Crystal record: AlIn2GaTeSeS2 (Pm)

AlIn2GaTeSeS2 was modelled from In3GaSe2S2 (Pm; itself made from InS by substitution) by making a 1 + 1 superlattice of Se and Te (001) planes (on the ordered crystal's own axes), then replacing 33.3% of the In by Al in an ordered pattern.

We optimised the atoms and lattice with plane-wave PBEsol in VASP, keeping the symmetry. We then ran the hybrid HSE06 (VASP) on the result. For comparison we relaxed it with the machine-learned potential PET-OMAD-S+D3(BJ).

Computing times, on virtual CPUs of a shared Intel Xeon server
Method | k-points | One run
PBEsol (VASP) | 6×5×2 | not given
TASK (GPAW) | 6×5×2 | 2.1 min on 2 CPUs
HSE06 (VASP) | 5×4×2 | not given
PET-OMAD-S+D3(BJ) | n/a | under 1 s on 1 CPU
One run is the wall time to compute the 8-atom cell from scratch, at fixed geometry with those k-points, plus any analysis of its bands, orbitals and charges, which differs between methods. Semilocal runs correct the energies, forces and stresses of HSE06 (VASP) for a coarse k-mesh, and a single run's time leaves them out.

Spin-orbit coupling is left out of the properties listed below, though the crystal holds Te. The formation energy's elemental references include the S8 molecule. The HSE06 k-mesh is coarse, which can put its gap about 0.05 eV off.

Property | PBEsol | HSE06 | PET-OMAD-S+D3(BJ)
Band gap (eV) | 0.88 | 1.65 | n/a
Formation energy (eV/atom) | −0.454 | n/a | −0.492
Volume per atom (Å³) | 24.13 | n/a | 22.24
Bulk modulus (GPa) | 30 | n/a | 41
Harmonic-mean electron mass (m_e) | 0.312 | 0.348 | n/a

In PBEsol the gap is indirect. r2SCAN in the program VASP has no result, as it relaxes the crystal to another structure.

At 0 K, PBEsol finds no imaginary vibration at the zone centre.

data_AlIn2GaTeSeS2
_symmetry_space_group_name_H-M 'Pm'
_symmetry_Int_Tables_number 6
_cell_length_a 4.627
_cell_length_b 3.959
_cell_length_c 10.543
_cell_angle_alpha 90
_cell_angle_beta 90.82
_cell_angle_gamma 90
loop_
_atom_site_label
_atom_site_fract_x
_atom_site_fract_y
_atom_site_fract_z
S1 0.5298 0.5 0.1521
S2 0.9389 0 0.6564
Ga1 0.0783 0 0.8753
Te1 0.455 0.5 0.8483
Se1 0.0363 0 0.3517
Al1 0.6673 0.5 0.6182
In1 0.4217 0.5 0.3868
In2 0.8726 0 0.1111